Relaxed structures: AgBr

One point defect at a time was put into AgBr: Br vacancy; Ag vacancy; Cu interstitial. The perfect cell has 32 atoms. Its lattice was held, and the atoms relaxed.

A neutral Br vacancy in AgBr (Fm-3m), 32-atom cell, relaxed in PBEsol (VASP):
{"group": "Im-3m", "cell": {"a": 11.346}, "sites": [["Ag", "8c", 0.25, 0.25, 0.25], ["Ag", "12d", 0, 0.25, 0.5], ["Ag", "12e", 0, 0, 0.1757], ["Br", "6b", 0, 0, 0.5], ["Br", "24h", 0, 0.2471, 0.2471]]}

A neutral Ag vacancy in AgBr (Fm-3m), 32-atom cell, relaxed in PBEsol (VASP):
{"group": "Im-3m", "cell": {"a": 11.346}, "sites": [["Ag", "6b", 0, 0, 0.5], ["Ag", "24h", 0, 0.2477, 0.2477], ["Br", "8c", 0.25, 0.25, 0.25], ["Br", "12d", 0, 0.25, 0.5], ["Br", "12e", 0, 0, 0.2564]]}

A neutral Cu interstitial in AgBr (Fm-3m), 32-atom cell, relaxed in PBEsol (VASP):
{"group": "I-43m", "cell": {"a": 11.346}, "sites": [["Ag", "8c", 0.1355, 0.1355, 0.1355], ["Ag", "24g", 0.1241, 0.1241, 0.6245], ["Br", "8c", 0.1273, 0.1273, 0.8727], ["Br", "24g", 0.1224, 0.3746, 0.6254], ["Cu", "2a", 0, 0, 0]]}
